Computed properties of C6Cl2Sb2S4 (P21/c)

This crystal was modelled from C6Cl2N2S4 (P21/c) by replacing N by Sb.

How was it computed?
Structure relaxed by r2SCAN+D3(BJ) in our DFT code.

Computing times, on virtual CPUs of a shared AMD EPYC server
Method | k-points | One run
r2SCAN+D3(BJ) (our DFT code) | 8×4×2 | 2.3 min on 2 CPUs
r2SCAN+D3(BJ) (VASP) | 8×4×2 | not given
r2SCAN+D3(BJ)-ATM (our DFT code) | 8×4×2 | 1.9 min on 6 CPUs
HSEsol (VASP) | 5×2×1 | not given
HSE06+D3(BJ) (our DFT code) | 8×4×2 | 2.7 min on 12 CPUs
One run is the wall time to compute the 28-atom cell from scratch, at fixed geometry with those k-points, plus any analysis of its bands, orbitals and charges, which differs between methods.

An atom moved by 1.2 Å as the cell relaxed, so its bonds may not be those that it was built with. The cell's proportions changed by 55% as it relaxed. A machine-learned potential finds that this structure, once disturbed, distorts and gains at least 15 meV per atom. The formation energy's elemental references include diamond-cubic C and the S8 molecule. The density of states is a broadened average over interpolated bands, and can be 20% or more from the value at the Fermi level itself.

Where are the atoms?
{"space_group": "P21/c (No. 14)", "abc_angstrom": [3.565, 11.064, 16.282], "angles": [90, 100.54, 90], "sites": [["C", "4e", 0.0431, 0.5445, 0.0824], ["C", "4e", 0.0832, 0.1182, 0.4862], ["C", "4e", 0.1266, 0.4227, 0.0686], ["Sb", "4e", 0.1338, 0.6187, 0.2048], ["S", "4e", 0.2317, 0.4118, 0.2561], ["S", "4e", 0.2953, 0.3211, 0.1487], ["Cl", "4e", 0.1945, 0.2678, 0.4681]]}

What is known of its stability?
In r2SCAN+D3(BJ) it is unstable against its elements.

What does the calculation predict?
Property | r2SCAN+D3(BJ)
Formation energy (eV/atom) | 0.113
Volume per atom (Å³) | 22.55
Density of states within 0.4 eV of E_F (states/eV per atom) | 0.07

It has no band gap in r2SCAN+D3(BJ), and the states at the Fermi level are mainly Sb p and S p. It has none in HSE06+D3(BJ) either.